Relaxed structures: Ni8GeSi7

In Ni8GeSi7, every Ni atom was replaced by Co or Pt. Each began in the structure of Ni8GeSi7, and the atoms and the lattice relaxed within its symmetry.

Ni8GeSi7 (Cm), relaxed in PBE (VASP):
{"group": "Cm", "cell": {"a": 11.304, "b": 6.72, "c": 5.228, "beta": 90.06}, "sites": [["Ge", "2a", 0.3313, 0.5, 0.8173], ["Ni", "2a", 0.0316, 0.5, 0.9924], ["Ni", "2a", 0.0318, 0, 0.9938], ["Ni", "2a", 0.4701, 0, 0.4941], ["Ni", "2a", 0.4713, 0.5, 0.4859], ["Ni", "4b", 0.2174, 0.2434, 0.0115], ["Ni", "4b", 0.28, 0.2444, 0.5031], ["Si", "2a", 0.1648, 0, 0.3208], ["Si", "2a", 0.1667, 0.5, 0.3201], ["Si", "2a", 0.3347, 0, 0.8209], ["Si", "4b", 0.0841, 0.2489, 0.6808], ["Si", "4b", 0.4174, 0.2472, 0.1819]]}

Pt8GeSi7 (Cm), held on the lattice of Ni8GeSi7, relaxed in PBE (VASP):
{"group": "Cm", "cell": {"a": 11.304, "b": 6.721, "c": 5.227, "beta": 90.06}, "sites": [["Ge", "2a", 0.3326, 0.5, 0.8345], ["Pt", "2a", 0.0328, 0, 0.9858], ["Pt", "2a", 0.0337, 0.5, 0.9874], ["Pt", "2a", 0.4686, 0, 0.4873], ["Pt", "2a", 0.4687, 0.5, 0.481], ["Pt", "4b", 0.2158, 0.2441, 0.0163], ["Pt", "4b", 0.2821, 0.2464, 0.511], ["Si", "2a", 0.1642, 0, 0.3349], ["Si", "2a", 0.1662, 0.5, 0.3343], ["Si", "2a", 0.3361, 0, 0.8341], ["Si", "4b", 0.0851, 0.2494, 0.6664], ["Si", "4b", 0.4156, 0.2479, 0.1667]]}
